Relaxed structures: Rb2CuTlF6

In Rb2CuTlF6, every Rb atom was replaced by Na, K or Cs. Each began in the structure of Rb2CuTlF6, and the atoms and the lattice relaxed within its symmetry.

Rb2CuTlF6 (Fm-3m), spin-polarized, unstable to distortion according to a learned potential, relaxed in r2SCAN (VASP):
{"group": "Fm-3m", "cell": {"a": 8.697}, "sites": [["Cu", "4b", 0, 0, 0.5], ["F", "24e", 0, 0, 0.2689], ["Rb", "8c", 0.25, 0.25, 0.25], ["Tl", "4a", 0, 0, 0]]}

Rb2CuTlF6 (Fm-3m), spin-polarized, unstable to distortion according to a learned potential, relaxed in PBEsol (GPAW):
{"group": "Fm-3m", "cell": {"a": 8.671}, "sites": [["Cu", "4b", 0, 0, 0.5], ["F", "24e", 0, 0, 0.2652], ["Rb", "8c", 0.25, 0.25, 0.25], ["Tl", "4a", 0, 0, 0]]}

Na2CuTlF6 (Fm-3m), spin-polarized, unstable to distortion according to a learned potential, relaxed in r2SCAN (VASP):
{"group": "Fm-3m", "cell": {"a": 8.526}, "sites": [["Cu", "4b", 0, 0, 0.5], ["F", "24e", 0, 0, 0.2664], ["Na", "8c", 0.25, 0.25, 0.25], ["Tl", "4a", 0, 0, 0]]}

Na2CuTlF6 (Fm-3m), spin-polarized, unstable to distortion according to a learned potential, relaxed in PBEsol (GPAW):
{"group": "Fm-3m", "cell": {"a": 8.522}, "sites": [["Cu", "4b", 0, 0, 0.5], ["F", "24e", 0, 0, 0.2643], ["Na", "8c", 0.25, 0.25, 0.25], ["Tl", "4a", 0, 0, 0]]}

K2CuTlF6 (Fm-3m), spin-polarized, unstable to distortion according to a learned potential, relaxed in r2SCAN (VASP):
{"group": "Fm-3m", "cell": {"a": 8.614}, "sites": [["Cu", "4b", 0, 0, 0.5], ["F", "24e", 0, 0, 0.2673], ["K", "8c", 0.25, 0.25, 0.25], ["Tl", "4a", 0, 0, 0]]}

K2CuTlF6 (Fm-3m), spin-polarized, unstable to distortion according to a learned potential, relaxed in PBEsol (GPAW):
{"group": "Fm-3m", "cell": {"a": 8.603}, "sites": [["Cu", "4b", 0, 0, 0.5], ["F", "24e", 0, 0, 0.2648], ["K", "8c", 0.25, 0.25, 0.25], ["Tl", "4a", 0, 0, 0]]}

Cs2CuTlF6 (Fm-3m), spin-polarized, unstable to distortion according to a learned potential, relaxed in r2SCAN (VASP):
{"group": "Fm-3m", "cell": {"a": 9.044}, "sites": [["Cs", "8c", 0.25, 0.25, 0.25], ["Cu", "4b", 0, 0, 0.5], ["F", "24e", 0, 0, 0.2874], ["Tl", "4a", 0, 0, 0]]}

Cs2CuTlF6 (Fm-3m), spin-polarized, unstable to distortion according to a learned potential, relaxed in PBEsol (GPAW) (doubtful):
{"group": "Fm-3m", "cell": {"a": 8.801}, "sites": [["Cs", "8c", 0.25, 0.25, 0.25], ["Cu", "4b", 0, 0, 0.5], ["F", "24e", 0, 0, 0.2664], ["Tl", "4a", 0, 0, 0]]}

Cs2CuTlF6 (Fm-3m), held on the lattice of Rb2CuTlF6, spin-polarized, relaxed in r2SCAN (VASP):
{"group": "Fm-3m", "cell": {"a": 8.696}, "sites": [["Cs", "8c", 0.25, 0.25, 0.25], ["Cu", "4b", 0, 0, 0.5], ["F", "24e", 0, 0, 0.2698], ["Tl", "4a", 0, 0, 0]]}

Cs2CuTlF6 (Fm-3m), held on the lattice of Rb2CuTlF6, spin-polarized, relaxed in PBEsol (GPAW):
{"group": "Fm-3m", "cell": {"a": 8.672}, "sites": [["Cs", "8c", 0.25, 0.25, 0.25], ["Cu", "4b", 0, 0, 0.5], ["F", "24e", 0, 0, 0.2655], ["Tl", "4a", 0, 0, 0]]}
